Computed properties of HfAuMg2 (F-43m)

This crystal was built from HfPdZn2 (F-43m) by replacing Pd by Au, then replacing Zn by Mg.

How was it computed?
Our DFT code relaxed the cell in r2SCAN, with our DFT code's soft PAW datasets, plane waves to 500 eV, Gaussian smearing of 0.1 eV. That geometry also served for RPA@r2SCAN (VASP). A copy was also relaxed with the hybrid HSE06 (our DFT code).

Computing times, on virtual CPUs of a shared AMD EPYC server
Method | k-points | One run
r2SCAN (our DFT code) | 9×9×9 | 29 s on 1 CPU
r2SCAN (GPAW) | 9×9×9 | not given
SCAN (GPAW) | 9×9×9 | not given
HSE06 (our DFT code) | 7×7×7 | 57 s on 2 CPUs
RPA@r2SCAN (VASP) | n/a | not given
One run is the wall time to compute the 4-atom cell from scratch, at fixed geometry with those k-points, plus any analysis of its bands, orbitals and charges, which differs between methods. The RPA's time for a cell covers about twenty starts of its program, on the primitive cell and several k-meshes, which count as one run.

The RPA's numerical error is about 5 meV per atom in a crystal with a clear gap and 15 in one without, or at times three times that, so it doesn't resolve smaller differences. HSE06 tends to make a metal's bands too wide and its moments too large, so a GGA is often nearer to measurement. The density of states is a broadened average over interpolated bands, and can be 20% or more from the value at the Fermi level itself.

What does the calculation predict?
Property | Method and value
Formation energy (eV/atom) | r2SCAN gives −0.215, HSE06 gives −0.193, RPA@r2SCAN gives −0.162
Volume per atom (Å³) | r2SCAN gives 19.06, HSE06 gives 19.20
Bulk modulus (GPa) | HSE06 gives 91
Density of states at E_F (states/eV per atom) | r2SCAN gives 0.44, HSE06 gives 0.40

It has no band gap in r2SCAN. It has none in HSE06 either. SCAN in the program GPAW disagrees on the formation energy, giving −0.372 eV/atom.

What is known of its stability?
At 0 K, r2SCAN finds no imaginary vibration at the zone centre, though the machine-learned potential SevenNet-l3i5 finds it unstable, with imaginary vibration in a supercell of 32 atoms (down to 44i cm⁻¹).

Where are the atoms?
data_HfAuMg2
_symmetry_space_group_name_H-M 'F-43m'
_symmetry_Int_Tables_number 216
_cell_length_a 6.731
_cell_length_b 6.731
_cell_length_c 6.731
_cell_angle_alpha 90
_cell_angle_beta 90
_cell_angle_gamma 90
loop_
_atom_site_label
_atom_site_fract_x
_atom_site_fract_y
_atom_site_fract_z
Mg1 0 0 0.5
Mg2 0.25 0.25 0.75
Au1 0.25 0.25 0.25
Hf1 0 0 0